Magnetic moments of La3MnNi2Si7 (Amm2)

The starting structure is that of La3Ni3Si7 (Amm2), with the Ni on one of its sites replaced by Mn.

VASP relaxed the atoms and the lattice in PBE, with PBE PAW potentials (Si, Mn_pv, Ni_pv, La), a 520 eV cutoff, Gaussian smearing of 0.1 eV and 7×6×1 k-points along the computed cell's own vectors. The spins are collinear and spin–orbit coupling is left out, so no moment has an orbital part. An atom's moment is the part within a sphere round it, so the atoms' moments needn't add up to the cell's. In a test, such moments on V to Ni lay typically 0.2 to 0.4 μB from measured ordered moments. In a test, a search of spin orders like the one below ended with antiparallel spins for three in four known antiferromagnets, and with parallel ones for seven in eight ferromagnets.

Computing times, on virtual CPUs of a shared Intel Xeon server
Method | k-points | Work | Runs | Total CPU time
PBE (VASP) | 7×6×1 | 1 cell of 26 atoms, relaxed | 9 | 12 h
A total includes any relaxation, mostly from another method's geometry, and further runs for band edges, spin states, other properties or references, whose cells and meshes can differ.

The PBE formation energy is against the pure elements, each relaxed by the same method, and has no fitted corrections. In a test on known compounds, such values lay typically 0.05 eV per atom from measured enthalpies, and over 0.18 in one case of ten. It doesn't show whether the crystal is stable against other compounds.

The crystal is orthorhombic (Amm2). Its 26-atom cell in fractional coordinates:
a, b, c = 4.146, 4.265, 26.43 Å; α, β, γ = 90°, 90°, 90°
Si 0 0 0.4067
Si 0.5 0 0.0888
Si 0 0 0.2259
Si 0.5 0 0.2773
Si 0 0.5 0.09
Si 0.5 0.5 0.4059
Si 0 0.5 0.461
Si 0.5 0 0.9067
Si 0 0 0.5888
Si 0.5 0 0.7259
Si 0 0 0.7773
Si 0.5 0.5 0.59
Si 0 0.5 0.9059
Si 0.5 0.5 0.961
Mn 0 0 0.1346
Mn 0.5 0 0.6346
Ni 0.5 0 0.3679
Ni 0.5 0.5 0.0473
Ni 0 0 0.8679
Ni 0 0.5 0.5473
La 0.5 0 0.4977
La 0 0.5 0.3152
La 0.5 0.5 0.1818
La 0 0 0.9977
La 0.5 0.5 0.8152
La 0 0.5 0.6818

Spin moments in μB, in the same order of atoms:
PBE: 0.00 −0.04 −0.02 0.00 −0.04 0.00 0.00 0.00 0.04 0.02 0.00 0.04 0.00 0.00 2.39 −2.39 0.01 −0.03 −0.01 0.03 −0.01 0.02 0.05 0.01 −0.02 −0.05

Property | Method and value
Net spin moment of the 26-atom cell | PBE gives 0.00 μB
Formation energy | PBE gives −0.661 eV/atom
Volume | PBE gives 17.98 Å³ per atom

In PBE the state given has antiparallel spins that cancel, and no gap or one of under 0.1 eV. Its spins started with sizes of 4 μB on Mn. The cell was doubled to hold this order. The crystal was first relaxed from a start with parallel spins, and two other patterns of signs were then tried at that geometry. The lower lay 11 meV per atom of Mn below the first state, so it was relaxed in its turn and is the one given. The first had parallel spins, with a net moment of 5.26 μB for this cell. An order that wasn't tried may lie lower. The relaxation kept the symmetry of the atoms and their starting spins. Any distortions of under 0.02 Å were then averaged out.